Relaxed structures: Ni2InSb

Hydrostatic pressure was applied to Ni2InSb. The atoms and the lattice relaxed at each pressure.

Ni2InSb (P21), unstable to distortion according to a learned potential, relaxed in PBE (VASP):
{"group": "P2_1", "cell": {"a": 4.962, "b": 5.198, "c": 5.254, "beta": 96.09}, "sites": [["In", "2a", 0.4116, 0.3291, 0.8547], ["Ni", "2a", 0.1132, 0.6453, 0.2302], ["Ni", "2a", 0.4119, 0.8654, 0.6233], ["Sb", "2a", 0.0744, 0.1602, 0.3074]]}

Ni2InSb (P21), unstable to distortion according to a learned potential, relaxed in r2SCAN (VASP):
{"group": "P2_1", "cell": {"a": 4.888, "b": 5.114, "c": 5.24, "beta": 95.41}, "sites": [["In", "2a", 0.4089, 0.3328, 0.8543], ["Ni", "2a", 0.1145, 0.6444, 0.2324], ["Ni", "2a", 0.4084, 0.8655, 0.6281], ["Sb", "2a", 0.0796, 0.1574, 0.31]]}

Ni2InSb (P21), unstable to distortion according to a learned potential, relaxed in LDA (SIESTA):
{"group": "P2_1", "cell": {"a": 4.875, "b": 5.076, "c": 5.081, "beta": 95.38}, "sites": [["In", "2a", 0.4092, 0.3323, 0.8563], ["Ni", "2a", 0.1168, 0.6431, 0.2136], ["Ni", "2a", 0.4098, 0.8658, 0.6204], ["Sb", "2a", 0.0751, 0.1588, 0.3113]]}

Ni2InSb (P21), at 4 GPa, relaxed in PBE (VASP):
{"group": "P2_1", "cell": {"a": 4.944, "b": 5.114, "c": 5.147, "beta": 95.44}, "sites": [["In", "2a", 0.409, 0.3354, 0.8551], ["Ni", "2a", 0.1149, 0.644, 0.2137], ["Ni", "2a", 0.4096, 0.8619, 0.6236], ["Sb", "2a", 0.0777, 0.1587, 0.3126]]}

Ni2InSb (P21), at 4 GPa, relaxed in LDA (SIESTA):
{"group": "P2_1", "cell": {"a": 4.86, "b": 5.007, "c": 5.013, "beta": 94.99}, "sites": [["In", "2a", 0.4084, 0.3364, 0.8554], ["Ni", "2a", 0.116, 0.6436, 0.203], ["Ni", "2a", 0.4087, 0.8618, 0.6225], ["Sb", "2a", 0.0783, 0.1582, 0.3153]]}

Ni2InSb (P21), at 8 GPa, relaxed in PBE (VASP):
{"group": "P2_1", "cell": {"a": 4.922, "b": 5.045, "c": 5.074, "beta": 95.17}, "sites": [["In", "2a", 0.4086, 0.3385, 0.855], ["Ni", "2a", 0.1135, 0.6443, 0.2027], ["Ni", "2a", 0.4086, 0.8588, 0.6242], ["Sb", "2a", 0.0802, 0.1584, 0.3165]]}

Ni2InSb (P21), at 8 GPa, relaxed in LDA (SIESTA):
{"group": "P2_1", "cell": {"a": 4.835, "b": 4.956, "c": 4.961, "beta": 94.78}, "sites": [["In", "2a", 0.4086, 0.3385, 0.8549], ["Ni", "2a", 0.1141, 0.644, 0.1961], ["Ni", "2a", 0.408, 0.8595, 0.6241], ["Sb", "2a", 0.0805, 0.158, 0.3181]]}

Ni2InSb (P21), at 16 GPa, relaxed in PBE (VASP):
{"group": "P2_1", "cell": {"a": 4.866, "b": 4.944, "c": 4.977, "beta": 94.87}, "sites": [["In", "2a", 0.4088, 0.3411, 0.8551], ["Ni", "2a", 0.1104, 0.6449, 0.1907], ["Ni", "2a", 0.4079, 0.8558, 0.6253], ["Sb", "2a", 0.0829, 0.1582, 0.3212]]}

Ni2InSb (P21), at 16 GPa, relaxed in r2SCAN (VASP):
{"group": "P2_1", "cell": {"a": 4.814, "b": 4.918, "c": 4.946, "beta": 94.79}, "sites": [["In", "2a", 0.4085, 0.342, 0.8543], ["Ni", "2a", 0.1113, 0.6434, 0.1953], ["Ni", "2a", 0.4056, 0.8577, 0.6268], ["Sb", "2a", 0.0842, 0.157, 0.3191]]}

Ni2InSb (P21), at 16 GPa, relaxed in LDA (SIESTA):
{"group": "P2_1", "cell": {"a": 4.784, "b": 4.875, "c": 4.884, "beta": 94.48}, "sites": [["In", "2a", 0.4088, 0.3408, 0.8546], ["Ni", "2a", 0.1112, 0.6446, 0.188], ["Ni", "2a", 0.4072, 0.857, 0.6262], ["Sb", "2a", 0.0833, 0.1575, 0.3216]]}
